Relaxed structures: Mg2CdZnO4

Biaxial strain was applied to Mg2CdZnO4 in the (001) plane. Positive strain is tensile. Indices refer to the conventional cell of the ordered crystal (Pm). The atoms and the rest of the lattice relaxed, so that the only stress is the imposed one.

Mg2CdZnO4 (Pm), relaxed in PBE (VASP):
{"group": "Pm", "cell": {"a": 5.39, "b": 3.361, "c": 5.892, "beta": 90.4}, "sites": [["Cd", "1b", 0.0022, 0.5, 0.1598], ["Mg", "1a", 0.0002, 0, 0.6678], ["Mg", "1b", 0.4987, 0.5, 0.8252], ["O", "1a", 0.135, 0, 0.3626], ["O", "1a", 0.6268, 0, 0.6729], ["O", "1b", 0.1278, 0.5, 0.8063], ["O", "1b", 0.5849, 0.5, 0.1616], ["Zn", "1a", 0.5032, 0, 0.3437]]}

Mg2CdZnO4 (Pm), -1.6% biaxial strain in the (001) plane, relaxed in PBE (VASP):
{"group": "Pm", "cell": {"a": 5.304, "b": 3.307, "c": 5.99, "beta": 90.4}, "sites": [["Cd", "1b", 0.0061, 0.5, 0.1568], ["Mg", "1a", 0.0009, 0, 0.6662], ["Mg", "1b", 0.5004, 0.5, 0.827], ["O", "1a", 0.1325, 0, 0.3657], ["O", "1a", 0.6245, 0, 0.6707], ["O", "1b", 0.126, 0.5, 0.8088], ["O", "1b", 0.5826, 0.5, 0.1589], ["Zn", "1a", 0.5057, 0, 0.3458]]}

Mg2CdZnO4 (Pm), -0.8% biaxial strain in the (001) plane, relaxed in PBE (VASP):
{"group": "Pm", "cell": {"a": 5.347, "b": 3.334, "c": 5.941, "beta": 90.4}, "sites": [["Cd", "1b", 0.0041, 0.5, 0.1583], ["Mg", "1a", 0.0005, 0, 0.667], ["Mg", "1b", 0.4995, 0.5, 0.8261], ["O", "1a", 0.1338, 0, 0.3642], ["O", "1a", 0.6257, 0, 0.6718], ["O", "1b", 0.1269, 0.5, 0.8075], ["O", "1b", 0.5838, 0.5, 0.1602], ["Zn", "1a", 0.5045, 0, 0.3448]]}

Mg2CdZnO4 (Pm), +0.8% biaxial strain in the (001) plane, relaxed in PBE (VASP):
{"group": "Pm", "cell": {"a": 5.433, "b": 3.387, "c": 5.844, "beta": 90.39}, "sites": [["Cd", "1b", 0.0002, 0.5, 0.1613], ["Mg", "1a", 0, 0, 0.6686], ["Mg", "1b", 0.498, 0.5, 0.8244], ["O", "1a", 0.1362, 0, 0.3609], ["O", "1a", 0.6279, 0, 0.674], ["O", "1b", 0.1286, 0.5, 0.8051], ["O", "1b", 0.5859, 0.5, 0.163], ["Zn", "1a", 0.502, 0, 0.3427]]}

Mg2CdZnO4 (Pm), +1.6% biaxial strain in the (001) plane, relaxed in PBE (VASP):
{"group": "Pm", "cell": {"a": 5.476, "b": 3.414, "c": 5.797, "beta": 90.39}, "sites": [["Cd", "1b", 0.9984, 0.5, 0.1626], ["Mg", "1a", 0.9999, 0, 0.6691], ["Mg", "1b", 0.4973, 0.5, 0.8237], ["O", "1a", 0.1372, 0, 0.359], ["O", "1a", 0.6289, 0, 0.6752], ["O", "1b", 0.1293, 0.5, 0.8038], ["O", "1b", 0.5868, 0.5, 0.1645], ["Zn", "1a", 0.501, 0, 0.342]]}

Mg2CdZnO4 (Pm), +1.6% biaxial strain in the (001) plane, other dimensions held, relaxed in PBE (VASP):
{"group": "Pm", "cell": {"a": 5.476, "b": 3.414, "c": 5.892, "beta": 90.4}, "sites": [["Cd", "1b", 0.0008, 0.5, 0.1617], ["Mg", "1a", 0.0002, 0, 0.6682], ["Mg", "1b", 0.4978, 0.5, 0.8246], ["O", "1a", 0.1361, 0, 0.3606], ["O", "1a", 0.6276, 0, 0.6735], ["O", "1b", 0.1283, 0.5, 0.8057], ["O", "1b", 0.5867, 0.5, 0.1632], ["Zn", "1a", 0.5013, 0, 0.3425]]}
